Relaxed structures: BiTaO4

In BiTaO4, every Ta atom was replaced by Nb or Sb. Each began in the structure of BiTaO4, and the atoms and the lattice relaxed within its symmetry.

BiTaO4 (Cm), relaxed in r2SCAN (our DFT code):
{"group": "Cm", "cell": {"a": 11.804, "b": 3.921, "c": 3.974, "beta": 94.67}, "sites": [["Bi", "2a", 0.493, 0.5, 0.9975], ["O", "2a", 0.1175, 0, 0.6438], ["O", "2a", 0.2783, 0, 0.1755], ["O", "2a", 0.3124, 0.5, 0.6956], ["O", "2a", 0.4531, 0, 0.7587], ["Ta", "2a", 0.2786, 0, 0.6393]]}

BiTaO4 (Cm), relaxed in r2SCAN+D3(BJ) (our DFT code):
{"group": "Cm", "cell": {"a": 11.728, "b": 3.916, "c": 3.963, "beta": 94.88}, "sites": [["Bi", "2a", 0.4937, 0.5, 0.0015], ["O", "2a", 0.1166, 0, 0.6411], ["O", "2a", 0.2776, 0, 0.1734], ["O", "2a", 0.3123, 0.5, 0.6945], ["O", "2a", 0.4539, 0, 0.7609], ["Ta", "2a", 0.2787, 0, 0.639]]}

BiTaO4 (Cm), relaxed in r2SCAN-L (VASP):
{"group": "Cm", "cell": {"a": 11.81, "b": 3.94, "c": 3.97, "beta": 95.23}, "sites": [["Bi", "2a", 0.4952, 0.5, 0.0025], ["O", "2a", 0.1162, 0, 0.6365], ["O", "2a", 0.2767, 0, 0.1724], ["O", "2a", 0.3121, 0.5, 0.6946], ["O", "2a", 0.4536, 0, 0.7622], ["Ta", "2a", 0.279, 0, 0.6422]]}

BiNbO4 (Cm), unstable to distortion according to a learned potential, relaxed in PBEsol (our DFT code):
{"group": "Cm", "cell": {"a": 11.523, "b": 3.952, "c": 4.028, "beta": 96.04}, "sites": [["Bi", "2a", 0.4947, 0.5, 0.0042], ["Nb", "2a", 0.2792, 0, 0.6257], ["O", "2a", 0.1151, 0, 0.636], ["O", "2a", 0.276, 0, 0.1751], ["O", "2a", 0.3129, 0.5, 0.6941], ["O", "2a", 0.455, 0, 0.7753]]}

BiSbO4 (Cm), unstable to distortion according to a learned potential, relaxed in PBEsol (our DFT code):
{"group": "Cm", "cell": {"a": 11.646, "b": 4.013, "c": 3.919, "beta": 97.29}, "sites": [["Bi", "2a", 0.4955, 0.5, 0.9973], ["O", "2a", 0.0458, 0.5, 0.2377], ["O", "2a", 0.184, 0, 0.3], ["O", "2a", 0.2357, 0.5, 0.8298], ["O", "2a", 0.3874, 0.5, 0.3976], ["Sb", "2a", 0.2187, 0.5, 0.3272]]}

BiSbO4 (Cm), unstable to distortion according to a learned potential, relaxed in r2SCAN+D3(BJ) (our DFT code):
{"group": "Cm", "cell": {"a": 11.65, "b": 3.962, "c": 3.877, "beta": 94.99}, "sites": [["Bi", "2a", 0.0048, 0, 0.996], ["O", "2a", 0.0475, 0.5, 0.255], ["O", "2a", 0.1869, 0, 0.3037], ["O", "2a", 0.2224, 0.5, 0.825], ["O", "2a", 0.3857, 0.5, 0.3811], ["Sb", "2a", 0.2198, 0.5, 0.3287]]}

BiSbO4 (Cm), unstable to distortion according to a learned potential, relaxed in r2SCAN-L (VASP):
{"group": "Cm", "cell": {"a": 11.695, "b": 3.992, "c": 3.906, "beta": 95.51}, "sites": [["Bi", "2a", 0.0028, 0, 0.9946], ["O", "2a", 0.0472, 0.5, 0.251], ["O", "2a", 0.1855, 0, 0.3031], ["O", "2a", 0.2256, 0.5, 0.8263], ["O", "2a", 0.3863, 0.5, 0.3859], ["Sb", "2a", 0.2197, 0.5, 0.3287]]}
